Relaxed structures: ZrTiC

In ZrTiC, every Zr atom was replaced by Hf or Ta. Each began in the structure of ZrTiC, and the atoms and the lattice relaxed within its symmetry.

ZrTiC (R3m), relaxed in r2SCAN (VASP):
{"group": "R3m", "cell": {"a": 3.219, "c": 15.229}, "sites": [["C", "3a", 0, 0, 0.492], ["Ti", "3a", 0, 0, 0.7586], ["Zr", "3a", 0, 0, 0.2495]]}

TaTiC (R3m), relaxed in r2SCAN (VASP):
{"group": "R3m", "cell": {"a": 3.104, "c": 14.624}, "sites": [["C", "3a", 0, 0, 0.5026], ["Ta", "3a", 0, 0, 0.752], ["Ti", "3a", 0, 0, 0.2455]]}

TaTiC (R3m), held on the lattice of ZrTiC, relaxed in r2SCAN (VASP):
{"group": "R3m", "cell": {"a": 3.219, "c": 15.229}, "sites": [["C", "3a", 0, 0, 0.5013], ["Ta", "3a", 0, 0, 0.7561], ["Ti", "3a", 0, 0, 0.2426]]}

TaTiC (R3m), held on the lattice of ZrTiC, relaxed in PBEsol (VASP):
{"group": "R3m", "cell": {"a": 3.187, "c": 15.094}, "sites": [["C", "3a", 0, 0, 0.4983], ["Ta", "3a", 0, 0, 0.2445], ["Ti", "3a", 0, 0, 0.7572]]}

TaTiC (R3m), held on the lattice of ZrTiC, relaxed in PBE (SIESTA):
{"group": "R3m", "cell": {"a": 3.221, "c": 15.253}, "sites": [["C", "3a", 0, 0, 0.5013], ["Ta", "3a", 0, 0, 0.7559], ["Ti", "3a", 0, 0, 0.2429]]}
